Relaxed structures: SnPtSSe3

Superlattices of SnPtSSe3 and ZrPtSSe3 were built with (100) interfaces. Each has n planes of Sn and then n of Zr, and n was varied. Indices refer to the conventional cell of the ordered crystal (Cm). Each stands free: its atoms and lattice relaxed, so the two kinds of layer share one in-plane lattice. The two pure crystals are given unstrained, in the same structure.

SnPtSSe3 (Cm), relaxed in r2SCAN+D3(BJ) (VASP):
{"group": "Cm", "cell": {"a": 11.711, "b": 3.738, "c": 6.43, "beta": 101.19}, "sites": [["Pt", "2a", 0.4991, 0, 0.497], ["S", "2a", 0.3795, 0, 0.1473], ["Se", "2a", 0.1211, 0, 0.3954], ["Se", "2a", 0.1276, 0.5, 0.8573], ["Se", "2a", 0.3767, 0.5, 0.6013], ["Sn", "2a", 0.4961, 0.5, 0.0017]]}

ZrSnPt2S2Se6 (Pm), 1 + 1 superlattice, relaxed in rev-vdW-DF2 (VASP):
{"group": "Pm", "cell": {"a": 6.31, "b": 3.745, "c": 11.862, "beta": 100.9}, "sites": [["Pt", "1a", 0.5117, 0, 0.4996], ["Pt", "1b", 0.517, 0.5, 0.9994], ["S", "1a", 0.8639, 0, 0.6383], ["S", "1b", 0.8696, 0.5, 0.1211], ["Se", "1a", 0.1269, 0, 0.3843], ["Se", "1a", 0.4163, 0, 0.123], ["Se", "1a", 0.6133, 0, 0.8747], ["Se", "1b", 0.1551, 0.5, 0.8689], ["Se", "1b", 0.3883, 0.5, 0.6171], ["Se", "1b", 0.5841, 0.5, 0.361], ["Sn", "1a", 0.011, 0, 0.0025], ["Zr", "1b", 0.9427, 0.5, 0.5101]]}

ZrSnPt2S2Se6 (Pm), 2 + 2 superlattice, relaxed in r2SCAN+D3(BJ) (VASP):
{"group": "Pm", "cell": {"a": 6.288, "b": 3.728, "c": 23.511, "beta": 94.49}, "sites": [["Pt", "1a", 0.2626, 0, 0.7518], ["Pt", "1a", 0.7582, 0, 0.2491], ["Pt", "1b", 0.0192, 0.5, 0.5016], ["Pt", "1b", 0.5109, 0.5, 0.9987], ["S", "1a", 0.0424, 0, 0.1812], ["S", "1a", 0.5562, 0, 0.6922], ["S", "1b", 0.3042, 0.5, 0.4336], ["S", "1b", 0.8041, 0.5, 0.9394], ["Se", "1a", 0.1643, 0, 0.5691], ["Se", "1a", 0.3468, 0, 0.938], ["Se", "1a", 0.4352, 0, 0.306], ["Se", "1a", 0.6712, 0, 0.0595], ["Se", "1a", 0.8424, 0, 0.4434], ["Se", "1a", 0.9634, 0, 0.8156], ["Se", "1b", 0.0988, 0.5, 0.6912], ["Se", "1b", 0.2127, 0.5, 0.0625], ["Se", "1b", 0.4238, 0.5, 0.8123], ["Se", "1b", 0.5806, 0.5, 0.1909], ["Se", "1b", 0.6963, 0.5, 0.5588], ["Se", "1b", 0.902, 0.5, 0.3171], ["Sn", "1a", 0.0046, 0, 0.9974], ["Sn", "1b", 0.7563, 0.5, 0.7502], ["Zr", "1a", 0.4529, 0, 0.4963], ["Zr", "1b", 0.1907, 0.5, 0.2441]]}

ZrSnPt2S2Se6 (Pm), 2 + 2 superlattice, relaxed in rev-vdW-DF2 (VASP):
{"group": "Pm", "cell": {"a": 6.307, "b": 3.75, "c": 23.284, "beta": 94.31}, "sites": [["Pt", "1a", 0.2674, 0, 0.752], ["Pt", "1a", 0.7561, 0, 0.2491], ["Pt", "1b", 0.0229, 0.5, 0.5012], ["Pt", "1b", 0.5128, 0.5, 0.9988], ["S", "1a", 0.0393, 0, 0.1795], ["S", "1a", 0.5601, 0, 0.6909], ["S", "1b", 0.3066, 0.5, 0.4314], ["S", "1b", 0.8053, 0.5, 0.9381], ["Se", "1a", 0.1638, 0, 0.5707], ["Se", "1a", 0.3505, 0, 0.9367], ["Se", "1a", 0.4278, 0, 0.3062], ["Se", "1a", 0.6704, 0, 0.0613], ["Se", "1a", 0.8424, 0, 0.4424], ["Se", "1a", 0.9685, 0, 0.8176], ["Se", "1b", 0.1057, 0.5, 0.69], ["Se", "1b", 0.2157, 0.5, 0.0645], ["Se", "1b", 0.4264, 0.5, 0.8141], ["Se", "1b", 0.5743, 0.5, 0.1902], ["Se", "1b", 0.6943, 0.5, 0.5587], ["Se", "1b", 0.895, 0.5, 0.3192], ["Sn", "1a", 0.0065, 0, 0.9977], ["Sn", "1b", 0.7609, 0.5, 0.7503], ["Zr", "1a", 0.4476, 0, 0.4956], ["Zr", "1b", 0.1794, 0.5, 0.244]]}

ZrPtSSe3 (Cm), relaxed in r2SCAN+D3(BJ) (VASP):
{"group": "Cm", "cell": {"a": 12.201, "b": 3.71, "c": 6.097, "beta": 100.4}, "sites": [["Pt", "2a", 0.4976, 0, 0.5242], ["S", "2a", 0.1339, 0.5, 0.88], ["Se", "2a", 0.1133, 0, 0.4052], ["Se", "2a", 0.3627, 0.5, 0.5954], ["Se", "2a", 0.3838, 0, 0.137], ["Zr", "2a", 0.0087, 0, 0.9582]]}
